Relaxed structures: TaIrSi

The amount of Hf in TaIrSi was varied, by putting it in place of one Ta atom in cells of 24 and 12 atoms. In each cell the atoms and the lattice relaxed.

Hf substituting for Ta in TaIrSi (Pnma), 12.5% Hf, relaxed in r2SCAN:
24
Lattice="-6.4083 3.7995 -0.0049 6.4083 3.7995 0.0049 -0.0056 3.7995 -7.287" pbc="T T T"
Ir -2.285 8.549 -6.818
Ir 4.143 8.549 -6.801
Si 1.723 4.749 -6.358
Si 1.717 8.549 -6.408
Ta -0.152 6.646 -6.031
Ta -0.152 10.451 -6.031
Ta -3.36 6.615 -4.914
Ta 3.048 6.683 -4.909
Si -1.489 8.549 -4.57
Si -1.467 4.749 -4.542
Ir 0.944 4.749 -4.093
Ir 0.911 8.549 -4.144
Ir -0.939 2.853 -3.174
Ir -0.939 6.646 -3.174
Si 1.465 2.822 -2.746
Si 1.465 6.677 -2.746
Ta -3.064 4.749 -2.406
Hf 3.351 4.749 -2.354
Ta 0.142 4.749 -1.257
Ta 0.162 0.95 -1.242
Si -1.711 2.862 -0.892
Si -1.711 6.637 -0.892
Ir 2.268 2.833 -0.469
Ir -4.14 2.866 -0.474

Hf substituting for Ta in TaIrSi (Pnma), 12.5% Hf, relaxed in PBEsol:
24
Lattice="-6.3746 3.7942 -0.0046 6.3746 3.7942 0.0046 -0.0053 3.7942 -7.2681" pbc="T T T"
Ir -2.27 8.537 -6.808
Ir 4.123 8.537 -6.789
Si 1.702 8.537 -6.388
Si 1.707 4.743 -6.341
Ta -0.155 6.638 -6.01
Ta -0.155 10.436 -6.01
Ta -3.344 6.61 -4.904
Ta 3.031 6.67 -4.899
Si -1.487 8.537 -4.56
Si -1.467 4.743 -4.532
Ir 0.939 4.743 -4.077
Ir 0.909 8.537 -4.125
Ir -0.934 2.848 -3.173
Ir -0.934 6.637 -3.173
Si 1.465 2.82 -2.736
Si 1.465 6.666 -2.736
Ta -3.043 4.743 -2.392
Hf 3.336 4.743 -2.346
Ta 0.143 4.743 -1.259
Ta 0.163 0.949 -1.245
Si -1.697 2.856 -0.893
Si -1.697 6.63 -0.893
Ir 2.255 2.829 -0.46
Ir -4.119 2.862 -0.465

Hf substituting for Ta in TaIrSi (Pnma), 12.5% Hf, relaxed in r2SCAN+SOC:
24
Lattice="-6.4041 3.7977 -0.0048 6.4041 3.7977 0.0048 -0.0055 3.7977 -7.2822" pbc="T T T"
Ir -2.283 8.545 -6.813
Ir 4.14 8.545 -6.796
Si 1.722 4.747 -6.354
Si 1.715 8.545 -6.402
Ta -0.152 6.643 -6.029
Ta -0.152 10.446 -6.029
Ta -3.358 6.612 -4.908
Ta 3.046 6.68 -4.903
Si -1.489 8.545 -4.567
Si -1.468 4.747 -4.539
Ir 0.942 4.747 -4.092
Ir 0.911 8.545 -4.141
Ir -0.937 2.851 -3.172
Ir -0.937 6.643 -3.172
Si 1.467 2.821 -2.744
Si 1.467 6.673 -2.744
Ta -3.061 4.747 -2.406
Hf 3.349 4.747 -2.355
Ta 0.142 4.747 -1.254
Ta 0.161 0.949 -1.239
Si -1.71 2.86 -0.892
Si -1.71 6.634 -0.892
Ir 2.267 2.832 -0.469
Ir -4.138 2.865 -0.473

Hf substituting for Ta in TaIrSi (Pnma), 12.5% Hf, relaxed in HSE06:
24
Lattice="-6.4059 3.7912 -0.0044 6.4059 3.7912 0.0044 -0.005 3.7912 -7.2604" pbc="T T T"
Ir -2.289 8.53 -6.794
Ir 4.135 8.53 -6.776
Si 1.717 8.53 -6.386
Si 1.725 4.739 -6.336
Ta -0.147 6.632 -6.009
Ta -0.147 10.429 -6.009
Ta -3.353 6.599 -4.898
Ta 3.053 6.671 -4.893
Si -1.488 8.53 -4.551
Si -1.461 4.739 -4.523
Ir 0.941 4.739 -4.074
Ir 0.904 8.53 -4.128
Ir -0.932 2.848 -3.165
Ir -0.932 6.63 -3.165
Si 1.462 2.814 -2.739
Si 1.462 6.664 -2.739
Ta -3.069 4.739 -2.399
Hf 3.344 4.739 -2.342
Ta 0.14 4.739 -1.253
Ta 0.156 0.948 -1.236
Si -1.711 2.857 -0.886
Si -1.711 6.621 -0.886
Ir 2.273 2.827 -0.466
Ir -4.133 2.86 -0.47

Hf substituting for Ta in TaIrSi (Pnma), 12.5% Hf, relaxed in HISS:
24
Lattice="-6.3871 3.7757 -0.0048 6.3871 3.7757 0.0048 -0.0055 3.7757 -7.2319" pbc="T T T"
Ir -2.287 8.495 -6.764
Ir 4.117 8.495 -6.746
Si 1.711 8.495 -6.362
Si 1.72 4.72 -6.312
Ta -0.144 6.605 -5.987
Ta -0.144 10.386 -5.987
Ta -3.341 6.57 -4.879
Ta 3.046 6.645 -4.874
Si -1.456 4.72 -4.504
Si -1.484 8.495 -4.531
Ir 0.935 4.72 -4.061
Ir 0.897 8.495 -4.115
Ir -0.926 2.836 -3.15
Ir -0.926 6.603 -3.15
Si 1.458 2.802 -2.729
Si 1.458 6.637 -2.729
Ta -3.063 4.72 -2.391
Hf 3.331 4.72 -2.333
Ta 0.153 0.944 -1.23
Ta 0.138 4.72 -1.247
Si -1.706 2.845 -0.883
Si -1.706 6.594 -0.883
Ir -4.117 2.849 -0.471
Ir 2.27 2.815 -0.466

Hf substituting for Ta in TaIrSi (Pnma), 25% Hf, relaxed in r2SCAN:
12
Lattice="0 -3.8169 0 -6.4195 0 -0.009 -0.0103 0 -7.2974" pbc="T T T"
Ir -2.279 -2.863 -6.819
Si -4.698 -2.863 -6.402
Ta -0.151 -0.954 -6.035
Ta -3.367 -0.954 -4.945
Si -1.476 -2.863 -4.569
Ir -5.493 -2.863 -4.131
Ir -0.95 -0.954 -3.186
Si -4.97 -0.954 -2.77
Hf -3.069 -2.863 -2.367
Ta -6.27 -2.863 -1.262
Si -1.702 -0.954 -0.879
Ir -4.153 -0.954 -0.474

Hf substituting for Ta in TaIrSi (Pnma), 25% Hf, relaxed in PBEsol:
12
Lattice="0 -3.811 0 -6.3854 0 -0.0082 -0.0094 0 -7.2787" pbc="T T T"
Ir -2.263 -2.858 -6.809
Si -4.678 -2.858 -6.383
Ta -0.154 -0.953 -6.014
Ta -3.35 -0.953 -4.932
Si -1.474 -2.858 -4.559
Ir -5.462 -2.858 -4.113
Ir -0.945 -0.953 -3.186
Si -4.936 -0.953 -2.757
Hf -3.05 -2.858 -2.359
Ta -6.235 -2.858 -1.264
Si -1.69 -0.953 -0.881
Ir -4.132 -0.953 -0.463

Hf substituting for Ta in TaIrSi (Pnma), 25% Hf, relaxed in r2SCAN+SOC:
12
Lattice="0 -3.8157 0 -6.4159 0 -0.0083 -0.0095 0 -7.292" pbc="T T T"
Ir -2.277 -2.862 -6.814
Si -4.696 -2.862 -6.397
Ta -0.151 -0.954 -6.031
Ta -3.365 -0.954 -4.938
Si -1.477 -2.862 -4.565
Ir -5.49 -2.862 -4.128
Ir -0.947 -0.954 -3.184
Si -4.964 -0.954 -2.767
Hf -3.067 -2.862 -2.367
Ta -6.267 -2.862 -1.26
Si -1.701 -0.954 -0.88
Ir -4.151 -0.954 -0.472

Hf substituting for Ta in TaIrSi (Pnma), 25% Hf, relaxed in HSE06:
12
Lattice="0 -3.8119 0 -6.4168 0 -0.0089 -0.0103 0 -7.27" pbc="T T T"
Ir -2.285 -2.859 -6.794
Si -4.695 -2.859 -6.378
Ta -0.145 -0.953 -6.011
Ta -3.361 -0.953 -4.93
Si -1.475 -2.859 -4.548
Ir -5.499 -2.859 -4.115
Ir -0.941 -0.953 -3.175
Si -4.966 -0.953 -2.766
Hf -3.073 -2.859 -2.356
Ta -6.271 -2.859 -1.259
Si -1.703 -0.953 -0.872
Ir -4.148 -0.953 -0.468

Hf substituting for Ta in TaIrSi (Pnma), 25% Hf, relaxed in HISS:
12
Lattice="0 -3.7967 0 -6.3983 0 -0.0092 -0.0106 0 -7.2398" pbc="T T T"
Ir -2.284 -2.848 -6.763
Si -4.681 -2.848 -6.352
Ta -0.143 -0.949 -5.987
Ta -3.349 -0.949 -4.909
Si -1.47 -2.848 -4.527
Ir -5.488 -2.848 -4.101
Ir -0.933 -0.949 -3.161
Si -4.951 -0.949 -2.756
Hf -3.068 -2.848 -2.346
Ta -6.255 -2.848 -1.254
Si -1.7 -0.949 -0.869
Ir -4.133 -0.949 -0.466
